Relaxed structures: In3GaP4

A uniaxial stress strained In3GaP4 along [110]. Positive strain is tensile. The atoms and the rest of the lattice relaxed, so that the only stress is the imposed one.

In3GaP4 (P-43m), -1.2% uniaxial strain along [110], relaxed in PBEsol (VASP):
{"group": "Cmm2", "cell": {"a": 8.058, "b": 8.158, "c": 5.803}, "sites": [["Ga", "2a", 0, 0, 0.0003], ["In", "2b", 0, 0.5, 0.0017], ["In", "4c", 0.25, 0.25, 0.5011], ["P", "4d", 0.2391, 0, 0.76], ["P", "4e", 0, 0.2387, 0.238]]}

In3GaP4 (P-43m), -2.4% uniaxial strain along [110], relaxed in PBEsol (VASP):
{"group": "Cmm2", "cell": {"a": 7.96, "b": 8.161, "c": 5.837}, "sites": [["Ga", "2a", 0, 0, 0.0005], ["In", "2b", 0, 0.5, 0.0035], ["In", "4c", 0.25, 0.25, 0.5021], ["P", "4d", 0.2393, 0, 0.759], ["P", "4e", 0, 0.2384, 0.2369]]}

In3GaP4 (P-43m), -3.6% uniaxial strain along [110], relaxed in PBEsol (VASP):
{"group": "Cmm2", "cell": {"a": 7.862, "b": 8.165, "c": 5.872}, "sites": [["Ga", "2a", 0, 0, 0.0003], ["In", "2b", 0, 0.5, 0.0057], ["In", "4c", 0.25, 0.25, 0.5032], ["P", "4d", 0.2398, 0, 0.7579], ["P", "4e", 0, 0.2379, 0.2359]]}

In3GaP4 (P-43m), -3.6% uniaxial strain along [110], other dimensions held, relaxed in PBEsol (VASP):
{"group": "Cmm2", "cell": {"a": 7.862, "b": 8.156, "c": 5.767}, "sites": [["Ga", "2a", 0, 0, 0.0004], ["In", "2b", 0, 0.5, 0.0059], ["In", "4c", 0.25, 0.25, 0.5033], ["P", "4d", 0.2397, 0, 0.758], ["P", "4e", 0, 0.2378, 0.2356]]}
